Relaxed structures: TaVRh6

One point defect at a time was put into TaVRh6: V vacancy; V-on-Ta antisite; H interstitial. The perfect cell has 32 atoms. Its lattice was held, and the atoms relaxed.

TaVRh6 (P4/mmm), relaxed in PBEsol:
{"group": "P4/mmm", "cell": {"a": 5.385, "c": 3.793}, "sites": [["Rh", "2f", 0, 0.5, 0], ["Rh", "4k", 0.2547, 0.2547, 0.5], ["Ta", "1a", 0, 0, 0], ["V", "1c", 0.5, 0.5, 0]]}

A neutral V vacancy in TaVRh6 (P4/mmm), 32-atom cell, relaxed in r2SCAN:
{"group": "I4/mmm", "cell": {"a": 7.652, "c": 15.246}, "sites": [["Rh", "8f", 0.25, 0.25, 0.25], ["Rh", "8h", 0.2482, 0.2482, 0.5], ["Rh", "16n", 0, 0.2445, 0.3748], ["Rh", "16n", 0, 0.2468, 0.1259], ["Ta", "4c", 0, 0.5, 0], ["Ta", "4d", 0, 0.5, 0.25], ["V", "2b", 0, 0, 0.5], ["V", "4e", 0, 0, 0.2471]]}

A neutral V vacancy in TaVRh6 (P4/mmm), 32-atom cell, relaxed in PBEsol:
{"group": "I4/mmm", "cell": {"a": 7.615, "c": 15.173}, "sites": [["Rh", "8f", 0.25, 0.25, 0.25], ["Rh", "8h", 0.2487, 0.2487, 0.5], ["Rh", "16n", 0, 0.2445, 0.3749], ["Rh", "16n", 0, 0.2464, 0.1258], ["Ta", "4c", 0, 0.5, 0], ["Ta", "4d", 0, 0.5, 0.25], ["V", "2b", 0, 0, 0.5], ["V", "4e", 0, 0, 0.2473]]}

A neutral V-on-Ta antisite in TaVRh6 (P4/mmm), 32-atom cell, relaxed in r2SCAN:
{"group": "I4/mmm", "cell": {"a": 7.652, "c": 15.246}, "sites": [["Rh", "8f", 0.25, 0.25, 0.25], ["Rh", "8h", 0.2468, 0.2468, 0], ["Rh", "16n", 0, 0.2514, 0.1237], ["Rh", "16n", 0, 0.2555, 0.3755], ["Ta", "2b", 0, 0, 0.5], ["Ta", "4e", 0, 0, 0.2507], ["V", "2a", 0, 0, 0], ["V", "4c", 0, 0.5, 0], ["V", "4d", 0, 0.5, 0.25]]}

A neutral V-on-Ta antisite in TaVRh6 (P4/mmm), 32-atom cell, relaxed in PBEsol:
{"group": "I4/mmm", "cell": {"a": 7.615, "c": 15.173}, "sites": [["Rh", "8f", 0.25, 0.25, 0.25], ["Rh", "8h", 0.2468, 0.2468, 0], ["Rh", "16n", 0, 0.2514, 0.1237], ["Rh", "16n", 0, 0.2556, 0.3755], ["Ta", "2b", 0, 0, 0.5], ["Ta", "4e", 0, 0, 0.2507], ["V", "2a", 0, 0, 0], ["V", "4c", 0, 0.5, 0], ["V", "4d", 0, 0.5, 0.25]]}

A neutral H interstitial in TaVRh6 (P4/mmm), 32-atom cell, relaxed in r2SCAN:
{"group": "Imm2", "cell": {"a": 7.652, "b": 15.246, "c": 7.652}, "sites": [["H", "2b", 0, 0.5, 0.7287], ["Rh", "4c", 0.2464, 0, 0.2453], ["Rh", "4c", 0.2499, 0, 0.7444], ["Rh", "4d", 0, 0.1246, 0.7384], ["Rh", "4d", 0, 0.1254, 0.2478], ["Rh", "4d", 0, 0.3739, 0.739], ["Rh", "4d", 0, 0.3741, 0.248], ["Rh", "8e", 0.2451, 0.1254, 0.4934], ["Rh", "8e", 0.2462, 0.3747, 0.4928], ["Rh", "8e", 0.25, 0.2498, 0.2422], ["Ta", "2a", 0, 0, 0.9952], ["Ta", "2b", 0, 0.5, 0.0039], ["Ta", "4d", 0, 0.2496, 0.9903], ["V", "2a", 0, 0, 0.4862], ["V", "2b", 0, 0.5, 0.4721], ["V", "4d", 0, 0.2495, 0.497]]}

A neutral H interstitial in TaVRh6 (P4/mmm), 32-atom cell, relaxed in PBEsol:
{"group": "Imm2", "cell": {"a": 7.615, "b": 15.173, "c": 7.615}, "sites": [["H", "2b", 0, 0.5, 0.7281], ["Rh", "4c", 0.2464, 0, 0.2451], ["Rh", "4c", 0.2498, 0, 0.7443], ["Rh", "4d", 0, 0.1247, 0.7383], ["Rh", "4d", 0, 0.1253, 0.2479], ["Rh", "4d", 0, 0.3738, 0.7389], ["Rh", "4d", 0, 0.3742, 0.2481], ["Rh", "8e", 0.245, 0.1253, 0.4934], ["Rh", "8e", 0.246, 0.3747, 0.4928], ["Rh", "8e", 0.2499, 0.2498, 0.2424], ["Ta", "2a", 0, 0, 0.9946], ["Ta", "2b", 0, 0.5, 0.0033], ["Ta", "4d", 0, 0.2496, 0.9908], ["V", "2a", 0, 0, 0.4872], ["V", "2b", 0, 0.5, 0.4731], ["V", "4d", 0, 0.2495, 0.4961]]}
